LuMn2NiGa2 (P-62m)

The starting structure is that of LuNi3Ga2 (P-62m), with the Ni on one of its sites replaced by Mn.

Method
VASP relaxed the atoms and the lattice in PBE, with PBE PAW potentials (Mn_pv, Ni_pv, Ga_d, Lu_3), a 520 eV cutoff, Gaussian smearing of 0.1 eV and 4×4×7 k-points along the computed cell's own vectors. The spins are collinear and spin–orbit coupling is left out, so no moment has an orbital part. An atom's moment is the part within a sphere round it, so the atoms' moments needn't add up to the cell's. In a test, such moments on V to Ni lay typically 0.2 to 0.4 μB from measured ordered moments. In a test, a search of spin orders like the one below ended with antiparallel spins for three in four known antiferromagnets, and with parallel ones for seven in eight ferromagnets.

Computing times, on virtual CPUs of a shared Intel Xeon server
Method | k-points | Work | Runs | Total CPU time
PBE (VASP) | 4×4×7 | 1 cell of 18 atoms, relaxed | 6 | 6.5 h
A total includes any relaxation, mostly from another method's geometry, and further runs for band edges, spin states, other properties or references, whose cells and meshes can differ.

The PBE formation energy is against the pure elements, each relaxed by the same method, and has no fitted corrections. In a test on known compounds, such values lay typically 0.05 eV per atom from measured enthalpies, and over 0.18 in one case of ten. It doesn't show whether the crystal is stable against other compounds.

Structure
The crystal is hexagonal, P-62m (No. 189), with a = 8.962 Å, c = 4.123 Å. These and the sites are of the conventional cell, and the computed one has 18 atoms.

Element | Site | Position | Spin moment in PBE (μB)
Mn | 6j | 0.1788, 0.3652, 0 | 2.69
Ni | 3g | 0, 0.7042, 1/2 | 0.41
Ga | 3f | 0, 0.5075, 0 | −0.09
Ga | 3g | 0, 0.2617, 1/2 | −0.09
Lu | 2d | 1/3, 2/3, 1/2 | −0.08
Lu | 1a | 0, 0, 0 | −0.15

Results
Property | Method and value
Net spin moment of the 18-atom cell | PBE gives 16.55 μB
Formation energy | PBE gives −0.255 eV/atom
Volume | PBE gives 15.93 Å³ per atom

In PBE the state given has parallel spins, and no gap or one of under 0.1 eV. Its spins started with sizes of 4 μB on Mn and 1.5 μB on Ni. The crystal was first relaxed from a start with parallel spins, and two other patterns of signs were then tried at that geometry. The first state is the one given. The nearest other had antiparallel spins that don't cancel, with a net moment of 5.89 μB for this cell, and lay 30 meV per atom of Mn or Ni above it. An order that wasn't tried may lie lower. The relaxation kept the symmetry of the atoms and their starting spins. Any distortions of under 0.02 Å were then averaged out.